Relaxed structures: SrCuO6I

Biaxial strain was applied to SrCuO6I in the (0001) plane. Positive strain is tensile. Indices refer to the conventional cell of the ordered crystal (P-31c). The atoms and the rest of the lattice relaxed, so that the only stress is the imposed one.

SrCuO6I (P-31c), -1% biaxial strain in the (0001) plane, relaxed in r2SCAN (VASP):
{"group": "P-31c", "cell": {"a": 5.093, "c": 10.849}, "sites": [["Cu", "2c", "1/3", "2/3", 0.25], ["I", "2d", "1/3", "2/3", 0.75], ["O", "12i", 0.0161, 0.3876, 0.8502], ["Sr", "2b", 0, 0, 0]]}

SrCuO6I (P-31c), -1% biaxial strain in the (0001) plane, relaxed in PBEsol (VASP):
{"group": "P-31c", "cell": {"a": 5.096, "c": 10.801}, "sites": [["Cu", "2c", "1/3", "2/3", 0.25], ["I", "2d", "1/3", "2/3", 0.75], ["O", "12i", 0.0135, 0.3865, 0.8515], ["Sr", "2b", 0, 0, 0]]}

SrCuO6I (P-31c), -2% biaxial strain in the (0001) plane, relaxed in r2SCAN (VASP):
{"group": "P-31c", "cell": {"a": 5.042, "c": 10.955}, "sites": [["Cu", "2c", "1/3", "2/3", 0.25], ["I", "2d", "1/3", "2/3", 0.75], ["O", "12i", 0.0151, 0.3853, 0.8496], ["Sr", "2b", 0, 0, 0]]}

SrCuO6I (P-31c), -2% biaxial strain in the (0001) plane, relaxed in PBEsol (VASP):
{"group": "P-31c", "cell": {"a": 5.044, "c": 10.905}, "sites": [["Cu", "2c", "1/3", "2/3", 0.25], ["I", "2d", "1/3", "2/3", 0.75], ["O", "12i", 0.0125, 0.3842, 0.851], ["Sr", "2b", 0, 0, 0]]}

SrCuO6I (P-31c), -3% biaxial strain in the (0001) plane, relaxed in r2SCAN (VASP):
{"group": "P-31c", "cell": {"a": 4.99, "c": 11.062}, "sites": [["Cu", "2c", "1/3", "2/3", 0.25], ["I", "2d", "1/3", "2/3", 0.75], ["O", "12i", 0.0142, 0.3827, 0.8491], ["Sr", "2b", 0, 0, 0]]}

SrCuO6I (P-31c), -3% biaxial strain in the (0001) plane, relaxed in PBEsol (VASP):
{"group": "P-31c", "cell": {"a": 4.993, "c": 11.012}, "sites": [["Cu", "2c", "1/3", "2/3", 0.25], ["I", "2d", "1/3", "2/3", 0.75], ["O", "12i", 0.0117, 0.3817, 0.8505], ["Sr", "2b", 0, 0, 0]]}

SrCuO6I (P-31c), -3% biaxial strain in the (0001) plane, other dimensions held, relaxed in r2SCAN (VASP):
{"group": "P-31c", "cell": {"a": 4.99, "c": 10.747}, "sites": [["Cu", "2c", "1/3", "2/3", 0.25], ["I", "2d", "1/3", "2/3", 0.75], ["O", "12i", 0.0138, 0.3845, 0.8515], ["Sr", "2b", 0, 0, 0]]}

SrCuO6I (P-31c), -3% biaxial strain in the (0001) plane, other dimensions held, relaxed in PBEsol (VASP):
{"group": "P-31c", "cell": {"a": 4.993, "c": 10.697}, "sites": [["Cu", "2c", "1/3", "2/3", 0.25], ["I", "2d", "1/3", "2/3", 0.75], ["O", "12i", 0.0113, 0.3836, 0.853], ["Sr", "2b", 0, 0, 0]]}
